Monoclinic Hf5Ti3C8 from first principles

This crystal was modelled from TiC (Fm-3m) by relaxing it anew from the NiAs type structure, then replacing 62.5% of the Ti by Hf in an ordered pattern.

How was it computed?
The geometry is from r2SCAN (VASP, 520 eV cutoff) under symmetry constraints. Values from PBEsol (GPAW) follow a separate relaxation.

Computing times, on virtual CPUs of a shared AMD EPYC server
Method | k-points | One run
r2SCAN (VASP) | 6×6×6 | not given
r2SCAN (GPAW) | 6×6×6 | 11 min on 8 CPUs
PBEsol (GPAW) | 6×6×6 | 5.7 min on 8 CPUs
MS-PBEl (VASP) | 6×6×6 | not given
One run is the wall time to compute the 16-atom cell from scratch, at fixed geometry with those k-points, plus any analysis of its bands, orbitals and charges, which differs between methods.

A machine-learned potential finds that this structure, once disturbed, distorts and gains at least 5 meV per atom. The formation energy's elemental references include diamond-cubic C. The density of states is a broadened average over interpolated bands, and can be 20% or more from the value at the Fermi level itself.

Where are the atoms?
The crystal is monoclinic (C2/m). Its primitive cell in extended XYZ format, in Å:
16
Lattice="0.0017 0.001 5.6025 6.3725 0.003 0.0019 3.1888 5.5173 0.0019" pbc="T T T"
Hf 0 0 0
Hf 1.594 2.759 0.001
Hf 3.186 0.001 0.001
Hf 0.001 0 2.801
Hf 4.782 2.761 2.803
Ti 4.781 2.76 0.002
Ti 1.595 2.759 2.802
Ti 3.187 0.002 2.802
C 6.366 1.862 1.387
C 7.938 4.583 1.461
C 3.176 1.834 1.427
C 4.796 4.582 1.387
C 1.625 0.938 4.145
C 3.197 3.659 4.219
C 4.767 0.939 4.219
C 6.387 3.687 4.179

What does the calculation predict?
Formation energy (eV/atom): r2SCAN gives −0.582, PBEsol gives −0.403
Volume per atom (Å³): r2SCAN gives 12.31, PBEsol gives 12.14
Density of states within 0.4 eV of E_F (states/eV per atom): r2SCAN gives 0.21, PBEsol gives 0.25

It has no band gap in r2SCAN, and the states at the Fermi level are mainly C p, Ti d and Hf d.

What is known of its stability?
At 0 K, the machine-learned potential PET-OMat-S finds it unstable, with imaginary vibration at the zone centre (down to 95i cm⁻¹).